Orthorhombic HfZrSn2O8 from first principles

HfZrSn2O8 was modelled from HfZrTi2O8 (Pmmm; itself made from TiO2 by substitution) by replacing Ti by Sn.

Method
The geometry is from PBE (420 eV cutoff) under symmetry constraints. Single-point runs followed with the hybrid HSE06+D3(BJ). Values from the machine-learned potential MACE-MPA-0 follow a separate relaxation.

Computing times, on virtual CPUs of a shared Intel Xeon (Granite Rapids) server
Method | k-points | One run
PBE | 8×4×4 | 91 s on 1 CPU
r2SCAN+rVV10 | 8×4×4 | 74 s on 1 CPU
HSE06+D3(BJ) | 5×2×2 | 77 s on 4 CPUs
MACE-MPA-0 | n/a | under 1 s on 1 CPU
One run is the wall time to compute the 12-atom cell from scratch, at fixed geometry with those k-points, plus any analysis of its bands, orbitals and charges, which differs between methods.

Structure
The crystal is orthorhombic (Pmmm). Its primitive cell in extended XYZ format, in Å:
12
Lattice="3.2388 0 0 0 0 -6.8761 0 6.8953 0" pbc="T T T"
O 1.619 2.117 0
O 0 3.448 -2.104
O 0 3.448 -4.772
O 1.619 4.778 0
O 1.619 5.553 -3.438
O 0 0 -5.539
O 0 0 -1.337
O 1.619 1.342 -3.438
Sn 0 3.448 0
Sn 1.619 3.448 -3.438
Zr 1.619 0 0
Hf 0 0 -3.438

Hf has 6 O at 2.10 Å; Zr has 6 O at 2.10 to 2.12 Å; Sn has 6 O at 2.10 to 2.11 Å.

Properties
Property | Method and value
Band gap (eV) | PBE gives 1.78, HSE06+D3(BJ) gives 3.43
Formation energy (eV/atom) | PBE gives −2.506, MACE-MPA-0 gives −2.693
Volume per atom (Å³) | PBE gives 12.80, MACE-MPA-0 gives 12.85
Bulk modulus (GPa) | PBE gives 186, MACE-MPA-0 gives 192
Harmonic-mean electron mass (m_e) | PBE gives 0.302
Harmonic-mean hole mass (m_e) | PBE gives 1.78

In PBE the gap is direct; the valence edge is mainly O p; the conduction edge is mainly Sn s and O s.

Stability
At 0 K, PBE finds no imaginary vibration at the zone centre.